Relaxed structures: AlCu

Films of AlCu were cut with (110) or (101) faces. Each has the bulk's composition, and bare surfaces. The in-plane lattice was held at the bulk's, and all atoms relaxed.

The (101) surface of AlCu (P4/mmm), 10.7 Å film, relaxed in PBEsol (VASP):
10
Lattice="4.3641 0 0 0 2.7925 0 0 0 21.5838" pbc="T T F"
Al 1.177 1.396 6.419
Cu 3.331 0 6.534
Al 3.747 1.396 8.622
Cu 1.612 0 8.678
Cu 3.366 0 10.792
Al 1.184 1.396 10.792
Cu 0.757 0 12.905
Al 2.986 1.396 12.962
Cu 3.402 0 15.05
Al 1.192 1.396 15.165
